Relaxed structures: Ga7AlAsSb7

One point defect at a time was put into Ga7AlAsSb7: Al-on-Ga antisite (site 2 of 7); Al-on-Sb antisite (site 7 of 7). The perfect cell has 48 atoms. Its lattice was held, and the atoms relaxed.

Ga7AlAsSb7 (R3m), relaxed in r2SCAN:
{"group": "R3m", "cell": {"a": 4.305, "c": 84.26}, "sites": [["Al", "3a", 0, 0, 0.4986], ["As", "3a", 0, 0, 0.781], ["Ga", "3a", 0, 0, 0.0009], ["Ga", "3a", 0, 0, 0.1228], ["Ga", "3a", 0, 0, 0.2499], ["Ga", "3a", 0, 0, 0.3764], ["Ga", "3a", 0, 0, 0.6254], ["Ga", "3a", 0, 0, 0.7519], ["Ga", "3a", 0, 0, 0.8744], ["Sb", "3a", 0, 0, 0.0323], ["Sb", "3a", 0, 0, 0.1544], ["Sb", "3a", 0, 0, 0.2813], ["Sb", "3a", 0, 0, 0.4078], ["Sb", "3a", 0, 0, 0.5303], ["Sb", "3a", 0, 0, 0.6568], ["Sb", "3a", 0, 0, 0.9059]]}

A neutral Al-on-Ga antisite (site 2 of 7) in Ga7AlAsSb7 (R3m), 48-atom cell, relaxed in r2SCAN:
48
Lattice="-6.4569 -3.7279 0 -6.4569 3.7279 0 2.1523 -1.2426 -28.0866" pbc="T T T"
Sb -4.304 -2.485 -27.258
Sb -6.457 1.243 -27.272
Sb -2.152 1.243 -27.258
Ga -4.305 -2.485 -24.605
Al -6.457 1.243 -24.608
Ga -2.152 1.243 -24.605
Sb -6.457 -3.718 -23.699
Sb -8.618 -0.005 -23.699
Sb -4.296 -0.005 -23.699
Ga -6.457 -3.724 -21.047
Ga -8.613 -0.002 -21.047
Ga -4.301 -0.002 -21.047
Sb -6.457 -1.241 -20.149
Sb -2.15 -1.244 -20.149
Sb -4.306 2.484 -20.149
Ga -6.457 -1.242 -17.499
Ga -2.152 -1.243 -17.499
Ga -4.305 2.485 -17.499
Sb -4.305 -2.485 -16.596
Sb -6.457 1.243 -16.594
Sb -2.152 1.243 -16.596
Al -4.305 -2.485 -13.921
Al -6.457 1.243 -13.92
Al -2.152 1.243 -13.921
Sb -8.609 0 -13.011
Sb -4.304 0 -13.011
Sb 0 0 -13.011
Ga -8.609 0 -10.344
Ga -4.304 0 -10.344
Ga 0 0 -10.344
As -6.457 -1.243 -9.637
As -2.152 -1.243 -9.637
As -4.305 2.485 -9.637
Ga -6.457 -1.243 -7.18
Ga -2.152 -1.243 -7.181
Ga -4.305 2.485 -7.18
Sb -4.304 -2.485 -6.277
Sb -6.457 1.243 -6.277
Sb -2.152 1.242 -6.277
Ga -4.304 -2.485 -3.632
Ga -6.458 1.243 -3.632
Ga -2.152 1.242 -3.632
Sb -6.456 -3.727 -2.728
Sb -8.609 -0.002 -2.728
Sb -4.306 0.001 -2.728
Ga -6.455 -3.727 -0.081
Ga -8.609 -0.003 -0.081
Ga -4.307 0.001 -0.081

A neutral Al-on-Ga antisite (site 2 of 7) in Ga7AlAsSb7 (R3m), 48-atom cell, relaxed in PBEsol:
48
Lattice="-6.4353 -3.7154 0 -6.4353 3.7154 0 2.1451 -1.2385 -27.9897" pbc="T T T"
Sb -4.29 -2.477 -27.164
Sb -6.435 1.238 -27.18
Sb -2.145 1.238 -27.164
Ga -4.29 -2.477 -24.521
Al -6.435 1.238 -24.524
Ga -2.145 1.238 -24.521
Sb -6.435 -3.704 -23.617
Sb -8.591 -0.006 -23.617
Sb -4.28 -0.006 -23.617
Ga -6.435 -3.711 -20.975
Ga -8.584 -0.002 -20.975
Ga -4.286 -0.002 -20.975
Sb -6.435 -1.236 -20.079
Sb -2.143 -1.24 -20.079
Sb -4.292 2.476 -20.079
Ga -6.435 -1.238 -17.44
Ga -2.144 -1.239 -17.44
Ga -4.291 2.476 -17.44
Sb -4.29 -2.477 -16.541
Sb -6.435 1.238 -16.539
Sb -2.145 1.238 -16.541
Al -4.29 -2.477 -13.876
Al -6.435 1.238 -13.874
Al -2.145 1.238 -13.876
Sb -8.581 0 -12.963
Sb -4.29 0 -12.963
Sb 0 0 -12.963
Ga -8.581 0 -10.305
Ga -4.29 0 -10.305
Ga 0 0 -10.305
As -6.435 -1.238 -9.607
As -2.145 -1.238 -9.608
As -4.29 2.477 -9.607
Ga -6.436 -1.238 -7.154
Ga -2.145 -1.238 -7.156
Ga -4.291 2.477 -7.154
Sb -4.29 -2.476 -6.255
Sb -6.436 1.239 -6.254
Sb -2.146 1.238 -6.255
Ga -4.289 -2.476 -3.619
Ga -6.437 1.239 -3.619
Ga -2.145 1.237 -3.619
Sb -6.434 -3.714 -2.718
Sb -8.581 -0.002 -2.718
Sb -4.292 0.001 -2.718
Ga -6.432 -3.714 -0.081
Ga -8.58 -0.003 -0.081
Ga -4.293 0.001 -0.081

A neutral Al-on-Sb antisite (site 7 of 7) in Ga7AlAsSb7 (R3m), 48-atom cell, spin-polarized, relaxed in r2SCAN:
48
Lattice="-6.4569 -3.7279 0 -6.4569 3.7279 0 2.1523 -1.2426 -28.0866" pbc="T T T"
Sb -4.286 -2.475 -27.272
Sb -2.151 1.221 -27.272
Sb -6.474 1.252 -27.271
Ga -8.609 -2.48 -24.627
Ga -4.309 -2.488 -24.627
Ga -6.452 1.24 -24.626
Sb -8.609 0.004 -23.714
Sb -4.3 -0.003 -23.714
Sb -0.004 -0.003 -23.714
Ga -8.609 0.001 -21.063
Ga -4.303 -0.001 -21.063
Ga -0.001 -0.001 -21.063
Sb -6.456 -1.243 -20.16
Sb -2.152 -1.243 -20.156
Sb -4.304 2.485 -20.16
Ga -6.457 -1.243 -17.506
Ga -2.152 -1.243 -17.503
Ga -4.305 2.485 -17.506
Sb -4.305 -2.486 -16.6
Sb -6.457 1.242 -16.6
Sb -2.152 1.243 -16.6
Al -8.609 -2.484 -13.918
Al -4.305 -2.486 -13.918
Al -6.458 1.243 -13.918
Sb -8.61 0 -13.01
Sb -4.305 0 -13.014
Sb -0.001 0 -13.01
Ga -8.61 0.001 -10.332
Ga -4.305 0.001 -10.337
Ga -0.001 0 -10.332
As -6.457 -1.242 -9.633
As -2.154 -1.242 -9.633
As -4.305 2.486 -9.633
Ga -6.443 -1.234 -7.166
Ga -2.168 -1.234 -7.166
Ga -4.305 2.468 -7.166
Sb -8.601 -2.48 -6.243
Sb -4.305 -2.495 -6.243
Sb -6.467 1.248 -6.243
Ga -4.305 -2.359 -3.587
Ga -6.347 1.179 -3.587
Ga -2.262 1.18 -3.587
Sb -8.609 0 -2.745
Al -4.305 0 -2.674
Sb 0 0 -2.745
Ga -4.303 -0.001 -0.186
Ga -8.608 0 -0.085
Ga 0.001 -0.001 -0.085

A neutral Al-on-Sb antisite (site 7 of 7) in Ga7AlAsSb7 (R3m), 48-atom cell, spin-polarized, relaxed in PBEsol:
48
Lattice="-6.4353 -3.7154 0 -6.4353 3.7154 0 2.1451 -1.2385 -27.9897" pbc="T T T"
Sb -4.269 -2.467 -27.181
Sb -6.452 1.248 -27.18
Sb -2.143 1.216 -27.181
Ga -8.579 -2.471 -24.546
Ga -4.295 -2.481 -24.546
Ga -6.428 1.234 -24.545
Sb -8.579 0.005 -23.633
Sb -4.284 -0.004 -23.633
Sb -0.004 -0.003 -23.633
Ga -8.58 0.001 -20.993
Ga -4.288 -0.001 -20.993
Ga -0.001 -0.001 -20.993
Sb -6.434 -1.239 -20.091
Sb -2.144 -1.239 -20.085
Sb -4.289 2.476 -20.091
Ga -6.435 -1.239 -17.446
Ga -2.145 -1.239 -17.442
Ga -4.29 2.477 -17.446
Sb -8.58 -2.476 -16.544
Sb -4.29 -2.478 -16.544
Sb -6.434 1.238 -16.544
Al -8.58 -2.476 -13.871
Al -4.291 -2.478 -13.871
Al -6.436 1.239 -13.871
Sb -8.581 0.001 -12.959
Sb -4.29 0 -12.964
Sb -0.001 0 -12.959
Ga -8.582 0.001 -10.29
Ga -4.292 0.001 -10.296
Ga -0.001 0.001 -10.29
As -6.436 -1.238 -9.601
As -2.147 -1.237 -9.601
As -4.291 2.477 -9.601
Ga -6.42 -1.228 -7.138
Ga -2.164 -1.228 -7.138
Ga -4.292 2.458 -7.138
Sb -8.57 -2.469 -6.217
Sb -4.292 -2.49 -6.217
Sb -6.449 1.246 -6.217
Ga -4.292 -2.35 -3.57
Ga -6.325 1.175 -3.571
Ga -2.256 1.176 -3.57
Sb -8.581 0.001 -2.742
Al -4.291 0.001 -2.669
Sb -0.001 0 -2.742
Ga -4.288 -0.001 -0.189
Ga -8.579 -0.001 -0.091
Ga 0.002 -0.001 -0.091
